Crystal record: ZnCN2 (P63/mmc)

This crystal was modelled from CoCN2 (P63/mmc) by replacing Co by Zn.

The geometry is from r2SCAN (our DFT code, 500 eV cutoff) under symmetry constraints. Single-point runs followed with G0W0@HSE06 (VASP) and PBEsol+SOC (VASP). Values from PBEsol (our DFT code) follow a separate relaxation.

Computing times, on virtual CPUs of a shared AMD EPYC server
Method | k-points | One run
r2SCAN (our DFT code) | 13×13×4 | 34 s on 1 CPU
PBEsol (our DFT code) | 13×13×4 | 21 s on 1 CPU
PBEsol+SOC (VASP) | 13×13×4 | not given
MS2 (VASP) | 13×13×4 | not given
r2SCAN-L (VASP) | 13×13×4 | not given
HSE06 (our DFT code) | 12×12×4 | 36 s on 4 CPUs
G0W0@HSE06 (VASP) | 6×6×2 | not given
evGW0@r2SCAN (VASP) | 6×6×2 | not given
RPA@r2SCAN (VASP) | n/a | not given
G0W0+BSE (VASP) | 12×12×3 | not given
One run is the wall time to compute the 8-atom cell from scratch, at fixed geometry with those k-points, plus any analysis of its bands, orbitals and charges, which differs between methods. The time of a method with +BSE in its name includes its semilocal bands and screening, but not the run whose gap it borrows. The RPA's time for a cell covers about twenty starts of its program, on the primitive cell and several k-meshes, which count as one run.

The G0W0@HSE06 gap is rough, as its basis and k-mesh aren't fully converged. The formation energy's elemental references include diamond-cubic C.

Property | Method and value
Band gap (eV) | r2SCAN gives 2.26, G0W0@HSE06 gives 4.11, PBEsol gives 1.66, PBEsol+SOC gives 1.69
Formation energy (eV/atom) | r2SCAN gives −0.114, PBEsol gives −0.019
Volume per atom (Å³) | r2SCAN gives 10.60, PBEsol gives 10.50
Bulk modulus (GPa) | r2SCAN gives 125, PBEsol gives 124
Harmonic-mean electron mass (m_e) | PBEsol gives 0.465, PBEsol+SOC gives 0.462
Shear modulus (GPa) | r2SCAN gives 30, PBEsol gives 29
Highest TO phonon at Γ (cm⁻¹) | PBEsol gives 2224

In r2SCAN the gap is indirect; the valence edge is mainly N p; the conduction edge is mainly C p and Zn s. The self-consistent evGW0@r2SCAN in the program VASP gives a band gap of 3.91 eV. Excitons were added by the Bethe-Salpeter equation (G0W0+BSE, in VASP), on r2SCAN bands moved rigidly to the gap of G0W0@HSE06. In tests, such excitons' binding energies lay 10 to 90% above those of published calculations. The ions are held still. In a polar crystal their screening weakens the real binding, at times severalfold if it is well under 1 eV. The equation's k-mesh and limited bands can put its refractive index 5% off, or 10% near the absorption edge. Too narrow a borrowed gap puts the excitons too low by as much, and an index too high. In G0W0+BSE, the lowest direct exciton's binding energy is 0.46 eV and the mean refractive index at 589 nm is 2.07. The binding energy counts from the smallest direct gap, and that exciton is dark or weak.

A sample of this composition has been made, with a cell that fits I-42d (Becker et al., 2001).

At 0 K, PBEsol finds no imaginary vibration at the zone centre. The RPA's numerical error is about 5 meV per atom in a crystal with a clear gap and 15 in one without (40 in a magnetic metal), or at times three times that, so it doesn't resolve smaller differences. In RPA@r2SCAN (VASP), at the r2SCAN geometry, this crystal's formation energy from the elements is −0.016 eV/atom.

{"space_group": "P63/mmc (No. 194)", "abc_angstrom": [3.238, 3.238, 9.343], "angles": [90, 90, 120], "sites": [["C", "2c", 0.3333, 0.6667, 0.25], ["N", "4f", 0.3333, 0.6667, 0.1188], ["Zn", "2a", 0, 0, 0]]}

Zn has 6 N at 2.17 Å.